Monoclinic Ba3Cu2Si4 from first principles

The starting structure is a calculated one from the Alexandria database (agm005656002).

r2SCAN: meta-GGA DFT (our DFT code), gave the structure
HSE06: hybrid DFT (our DFT code), at the r2SCAN geometry
PBEsol: plane-wave DFT (our DFT code), relaxed for itself
HISS+SOC: hybrid DFT (our DFT code), at the r2SCAN geometry

Computing times, on virtual CPUs of a shared AMD EPYC server
Method | k-points | One run
r2SCAN (our DFT code) | 9×9×4 | 2.1 min on 1 CPU
r2SCAN (VASP) | 9×9×4 | not given
PBEsol (our DFT code) | 9×9×4 | 86 s on 1 CPU
r2SCAN-L (VASP) | 9×9×4 | not given
r2SCAN+SOC (our DFT code) | 9×9×4 | 2.2 min on 2 CPUs
HSE06 (our DFT code) | 9×9×4 | 76 s on 8 CPUs
HISS+SOC (our DFT code) | 9×9×4 | 5.4 min on 16 CPUs
One run is the wall time to compute the 9-atom cell from scratch, at fixed geometry with those k-points, plus any analysis of its bands, orbitals and charges, which differs between methods.

HSE06 tends to make a metal's bands too wide and its moments too large, so a GGA is often nearer to measurement. HISS+SOC tends to make a metal's bands too wide and its moments too large, so a GGA is often nearer to measurement. HISS is a doubly range-separated hybrid on PBE, with exact exchange only at middle range. The density of states is a broadened average over interpolated bands, and can be 20% or more from the value at the Fermi level itself.

data_Ba3Cu2Si4
_symmetry_space_group_name_H-M 'C2/m'
_symmetry_Int_Tables_number 12
_cell_length_a 12.478
_cell_length_b 4.109
_cell_length_c 8.874
_cell_angle_alpha 90
_cell_angle_beta 91.62
_cell_angle_gamma 90
loop_
_atom_site_label
_atom_site_fract_x
_atom_site_fract_y
_atom_site_fract_z
Si1 0.0525 0 0.3891
Si2 0.7193 0 0.0619
Cu1 0.6097 0 0.2779
Ba1 0 0 0
Ba2 0.3336 0 0.336

At 0 K, PBEsol finds no imaginary vibration at the zone centre.

Property | Method and value
Formation energy (eV/atom) | r2SCAN gives −0.422, PBEsol gives −0.397
Volume per atom (Å³) | r2SCAN gives 25.27, PBEsol gives 24.29
Bulk modulus (GPa) | PBEsol gives 57
Density of states at E_F (states/eV per atom) | r2SCAN gives 0.57, HSE06 gives 0.48, PBEsol gives 0.62, HISS+SOC gives 0.45
Shear modulus (GPa) | PBEsol gives 31
Debye temperature from elasticity (K) | PBEsol gives 287
Highest phonon at Γ (cm⁻¹) | PBEsol gives 369

It has no band gap in r2SCAN. It has none in HSE06 or HISS+SOC either.